Computed properties of Sn2Al5 (I4/mmm)

This crystal was built from In2Al5 (Fmmm; itself made from Al by substitution) by replacing In by Sn.

Method
PBEsol: plane-wave DFT (VASP), gave the structure
SevenNet-l3i5: machine-learned potential, relaxed for itself

Computing times, on virtual CPUs of a shared server
Method | k-points | One run
PBEsol (VASP) | 13×13×13 | 4.2 min on 2 CPUs
r2SCAN+rVV10 (VASP) | 13×13×13 | 9.3 min on 4 CPUs
SevenNet-l3i5 | n/a | under 1 s on 1 CPU
One run is the wall time to compute the 7-atom cell from scratch, at fixed geometry with those k-points, plus any analysis of its bands, orbitals and charges, which differs between methods.

A machine-learned potential finds that this structure, once disturbed, distorts and gains at least 47 meV per atom. The density of states is a broadened average over interpolated bands, and can be 20% or more from the value at the Fermi level itself.

Structure
data_Sn2Al5
_symmetry_space_group_name_H-M 'I4/mmm'
_symmetry_Int_Tables_number 139
_cell_length_a 3.025
_cell_length_b 3.025
_cell_length_c 29.834
_cell_angle_alpha 90
_cell_angle_beta 90
_cell_angle_gamma 90
loop_
_atom_site_label
_atom_site_fract_x
_atom_site_fract_y
_atom_site_fract_z
Al1 0 0 0.3438
Al2 0 0 0.2185
Al3 0 0 0.5
Sn1 0 0 0.0784

Stability
At 0 K, SevenNet-l3i5 finds it unstable, with imaginary vibration at the zone centre (down to 39i cm⁻¹). In PBEsol it is unstable against its elements.

Properties
Method | Formation energy (eV/atom) | Volume per atom (Å³) | Density of states at E_F (states/eV per atom)
PBEsol | 0.107 | 19.50 | 0.44
SevenNet-l3i5 | 0.086 | 19.93 | n/a

It has no band gap in PBEsol, and the states at the Fermi level are mainly Sn p, Al p and Al s.